Computed properties of Y3Au2Al7 (R-3m)

The starting structure is a calculated one from the Alexandria database (agm002252141).

We optimised the atoms and lattice with plane-wave r2SCAN in VASP, keeping the symmetry. We then ran the hybrid HSE06 (VASP) on the result. For comparison we relaxed it with the machine-learned potential MACE-MPA-0.

Computing times, on virtual CPUs of a shared Intel Xeon server
Method | k-points | One run
r2SCAN (VASP) | 7×7×7 | 3.9 min on 4 CPUs
SCAN (VASP) | 7×7×7 | 9.4 min on 2 CPUs
MS-B86bl (VASP) | 7×7×7 | 8 min on 2 CPUs
HSE03 (VASP) | 6×6×6 | 25 min on 16 CPUs
HSE06 (VASP) | 6×6×6 | 33 min on 16 CPUs
MACE-MPA-0 | n/a | under 1 s on 1 CPU
One run is the wall time to compute the 12-atom cell from scratch, at fixed geometry with those k-points, plus any analysis of its bands, orbitals and charges, which differs between methods. HSE03 (VASP) takes its exact exchange from every second k-point along each axis. HSE06 (VASP) takes its exact exchange from every second k-point along each axis.

HSE06 tends to make a metal's bands too wide and its moments too large, so a GGA is often nearer to measurement. The density of states is a broadened average over interpolated bands, and can be 20% or more from the value at the Fermi level itself.

The crystal is trigonal, R-3m (No. 166, hexagonal axes), with a = 5.537 Å, c = 26.066 Å. Its sites are Al 3b (0, 0, 1/2), 18h (0.5040, 0.0080, 0.0825); Y 3a (0, 0, 0), 6c (0, 0, 0.1427); Au 6c (0, 0, 0.3360).

Formation energy (eV/atom): r2SCAN gives −0.663, MACE-MPA-0 gives −0.580
Bulk modulus (GPa): MACE-MPA-0 gives 89
Density of states within 0.4 eV of E_F (states/eV per atom): r2SCAN gives 0.35, HSE06 gives 0.29

At 0 K, PBEsol in the program VASP finds no imaginary vibration at the zone centre.